Relaxed structures: MgZr3Pt2PdAl2

In MgZr3Pt2PdAl2, every Pd atom was replaced by Cu, Ag or Au. Each began in the structure of MgZr3Pt2PdAl2, and the atoms and the lattice relaxed within its symmetry.

MgZr3Pt2PdAl2 (Amm2), relaxed in PBEsol (doubtful: the k-mesh, or the interpolation on it, may be too coarse):
{"group": "Amm2", "cell": {"a": 3.503, "b": 12.561, "c": 7.255}, "sites": [["Al", "4d", 0, 0.1303, 0.6179], ["Mg", "2a", 0, 0, 0.0005], ["Pd", "2b", 0.5, 0, 0.7315], ["Pt", "4d", 0, 0.1686, 0.2495], ["Zr", "2b", 0.5, 0, 0.3435], ["Zr", "4e", 0.5, 0.2036, 0.9494]]}

MgZr3Pt2PdAl2 (Amm2), relaxed in HSE06 (doubtful: the k-mesh, or the interpolation on it, may be too coarse):
{"group": "Amm2", "cell": {"a": 3.495, "b": 12.672, "c": 7.308}, "sites": [["Al", "4d", 0, 0.13, 0.3814], ["Mg", "2a", 0, 0, 0.0011], ["Pd", "2b", 0.5, 0, 0.2699], ["Pt", "4d", 0, 0.1686, 0.7501], ["Zr", "2b", 0.5, 0, 0.6584], ["Zr", "4e", 0.5, 0.2042, 0.0493]]}

MgZr3Pt2PdAl2 (Amm2), relaxed in HSEsol (doubtful: the k-mesh, or the interpolation on it, may be too coarse):
{"group": "Amm2", "cell": {"a": 3.47, "b": 12.588, "c": 7.262}, "sites": [["Al", "4d", 0, 0.13, 0.3815], ["Mg", "2a", 0, 0, 0.0009], ["Pd", "2b", 0.5, 0, 0.2695], ["Pt", "4d", 0, 0.1686, 0.7502], ["Zr", "2b", 0.5, 0, 0.6583], ["Zr", "4e", 0.5, 0.204, 0.0495]]}

MgZr3Pt2CuAl2 (Amm2), relaxed in PBEsol:
{"group": "Amm2", "cell": {"a": 3.511, "b": 12.44, "c": 7.183}, "sites": [["Al", "4d", 0, 0.1256, 0.6206], ["Cu", "2b", 0.5, 0, 0.734], ["Mg", "2a", 0, 0, 0.9951], ["Pt", "4d", 0, 0.1684, 0.2482], ["Zr", "2b", 0.5, 0, 0.3479], ["Zr", "4e", 0.5, 0.2032, 0.9473]]}

MgZr3Pt2CuAl2 (Amm2), relaxed in HSE06:
{"group": "Amm2", "cell": {"a": 3.529, "b": 12.519, "c": 7.225}, "sites": [["Al", "4d", 0, 0.1255, 0.3799], ["Cu", "2b", 0.5, 0, 0.266], ["Mg", "2a", 0, 0, 0.0055], ["Pt", "4d", 0, 0.1687, 0.7516], ["Zr", "2b", 0.5, 0, 0.655], ["Zr", "4e", 0.5, 0.2045, 0.0508]]}

MgZr3Pt2CuAl2 (Amm2), relaxed in HSEsol:
{"group": "Amm2", "cell": {"a": 3.5, "b": 12.438, "c": 7.18}, "sites": [["Al", "4d", 0, 0.1253, 0.3798], ["Cu", "2b", 0.5, 0, 0.266], ["Mg", "2a", 0, 0, 0.0056], ["Pt", "4d", 0, 0.1687, 0.7517], ["Zr", "2b", 0.5, 0, 0.6546], ["Zr", "4e", 0.5, 0.2043, 0.051]]}

MgZr3Pt2AgAl2 (Amm2), unstable to distortion according to a learned potential, relaxed in PBEsol:
{"group": "Amm2", "cell": {"a": 3.542, "b": 12.626, "c": 7.274}, "sites": [["Ag", "2b", 0.5, 0, 0.2632], ["Al", "4d", 0, 0.1336, 0.3866], ["Mg", "2a", 0, 0, 0.9936], ["Pt", "4d", 0, 0.1686, 0.7515], ["Zr", "2b", 0.5, 0, 0.6579], ["Zr", "4e", 0.5, 0.2045, 0.0501]]}

MgZr3Pt2AgAl2 (Amm2), unstable to distortion according to a learned potential, relaxed in HSE06:
{"group": "Amm2", "cell": {"a": 3.579, "b": 12.666, "c": 7.297}, "sites": [["Ag", "2b", 0.5, 0, 0.2636], ["Al", "4d", 0, 0.1332, 0.3866], ["Mg", "2a", 0, 0, 0.995], ["Pt", "4d", 0, 0.1688, 0.751], ["Zr", "2b", 0.5, 0, 0.6613], ["Zr", "4e", 0.5, 0.2055, 0.0479]]}

MgZr3Pt2AgAl2 (Amm2), unstable to distortion according to a learned potential, relaxed in HSEsol:
{"group": "Amm2", "cell": {"a": 3.55, "b": 12.583, "c": 7.251}, "sites": [["Ag", "2b", 0.5, 0, 0.2634], ["Al", "4d", 0, 0.1329, 0.3866], ["Mg", "2a", 0, 0, 0.995], ["Pt", "4d", 0, 0.1688, 0.7511], ["Zr", "2b", 0.5, 0, 0.6609], ["Zr", "4e", 0.5, 0.2053, 0.0482]]}

MgZr3Pt2AuAl2 (Amm2), unstable to distortion according to a learned potential, relaxed in PBEsol:
{"group": "Amm2", "cell": {"a": 3.599, "b": 12.481, "c": 7.239}, "sites": [["Al", "4d", 0, 0.1326, 0.6135], ["Au", "2b", 0.5, 0, 0.7371], ["Mg", "2a", 0, 0, 0.0062], ["Pt", "4d", 0, 0.1692, 0.2495], ["Zr", "2b", 0.5, 0, 0.3426], ["Zr", "4e", 0.5, 0.2034, 0.9485]]}

MgZr3Pt2AuAl2 (Amm2), unstable to distortion according to a learned potential, relaxed in HSE06:
{"group": "Amm2", "cell": {"a": 3.611, "b": 12.553, "c": 7.275}, "sites": [["Al", "4d", 0, 0.1324, 0.6138], ["Au", "2b", 0.5, 0, 0.7362], ["Mg", "2a", 0, 0, 0.005], ["Pt", "4d", 0, 0.1693, 0.2502], ["Zr", "2b", 0.5, 0, 0.3405], ["Zr", "4e", 0.5, 0.2038, 0.9496]]}

MgZr3Pt2AuAl2 (Amm2), unstable to distortion according to a learned potential, relaxed in HSEsol:
{"group": "Amm2", "cell": {"a": 3.584, "b": 12.474, "c": 7.23}, "sites": [["Al", "4d", 0, 0.1323, 0.6137], ["Au", "2b", 0.5, 0, 0.7365], ["Mg", "2a", 0, 0, 0.0052], ["Pt", "4d", 0, 0.1693, 0.25], ["Zr", "2b", 0.5, 0, 0.3407], ["Zr", "4e", 0.5, 0.2037, 0.9495]]}
